Relaxed structures: Sr2AuN

In Sr2AuN, every Sr atom was replaced by Ca or Ba. Each began in the structure of Sr2AuN, and the atoms and the lattice relaxed within its symmetry.

Sr2AuN (R-3m), relaxed in HSE06 (VASP):
{"group": "R-3m", "cell": {"a": 3.884, "c": 22.661}, "sites": [["Au", "3a", 0, 0, 0], ["N", "3b", 0, 0, 0.5], ["Sr", "6c", 0, 0, 0.2261]]}

Sr2AuN (R-3m), relaxed in PBEsol+D3 (GPAW):
{"group": "R-3m", "cell": {"a": 3.767, "c": 22.172}, "sites": [["Au", "3a", 0, 0, 0], ["N", "3b", 0, 0, 0.5], ["Sr", "6c", 0, 0, 0.2278]]}

Sr2AuN (R-3m), relaxed in PBEsol+D3(BJ) (SIESTA):
{"group": "R-3m", "cell": {"a": 3.722, "c": 22.27}, "sites": [["Au", "3a", 0, 0, 0], ["N", "3b", 0, 0, 0.5], ["Sr", "6c", 0, 0, 0.2279]]}

Ca2AuN (R-3m), relaxed in HSE06 (VASP):
{"group": "R-3m", "cell": {"a": 3.643, "c": 21.5}, "sites": [["Au", "3a", 0, 0, 0], ["Ca", "6c", 0, 0, 0.2239], ["N", "3b", 0, 0, 0.5]]}

Ca2AuN (R-3m), relaxed in PBEsol+D3(BJ) (SIESTA):
{"group": "R-3m", "cell": {"a": 3.509, "c": 21.074}, "sites": [["Au", "3a", 0, 0, 0], ["Ca", "6c", 0, 0, 0.2254], ["N", "3b", 0, 0, 0.5]]}

Ba2AuN (R-3m), relaxed in PBEsol+D3 (GPAW):
{"group": "R-3m", "cell": {"a": 3.938, "c": 23.541}, "sites": [["Au", "3a", 0, 0, 0], ["Ba", "6c", 0, 0, 0.2303], ["N", "3b", 0, 0, 0.5]]}

Ba2AuN (R-3m), relaxed in PBEsol+D3(BJ) (SIESTA):
{"group": "R-3m", "cell": {"a": 3.907, "c": 23.518}, "sites": [["Au", "3a", 0, 0, 0], ["Ba", "6c", 0, 0, 0.2304], ["N", "3b", 0, 0, 0.5]]}

Ba2AuN (R-3m), held on the lattice of Sr2AuN, relaxed in HSE06 (VASP):
{"group": "R-3m", "cell": {"a": 3.884, "c": 22.657}, "sites": [["Au", "3a", 0, 0, 0], ["Ba", "6c", 0, 0, 0.2305], ["N", "3b", 0, 0, 0.5]]}

Ba2AuN (R-3m), held on the lattice of Sr2AuN, relaxed in PBEsol (Quantum ESPRESSO):
{"group": "R-3m", "cell": {"a": 3.816, "c": 22.19}, "sites": [["Au", "3a", 0, 0, 0], ["Ba", "6c", 0, 0, 0.2322], ["N", "3b", 0, 0, 0.5]]}

Ba2AuN (R-3m), held on the lattice of Sr2AuN, relaxed in r2SCAN (VASP):
{"group": "R-3m", "cell": {"a": 3.885, "c": 22.327}, "sites": [["Au", "3a", 0, 0, 0], ["Ba", "6c", 0, 0, 0.2316], ["N", "3b", 0, 0, 0.5]]}

Ba2AuN (R-3m), held on the lattice of Sr2AuN, relaxed in PBEsol+D3(BJ) (SIESTA):
{"group": "R-3m", "cell": {"a": 3.722, "c": 22.27}, "sites": [["Au", "3a", 0, 0, 0], ["Ba", "6c", 0, 0, 0.2322], ["N", "3b", 0, 0, 0.5]]}
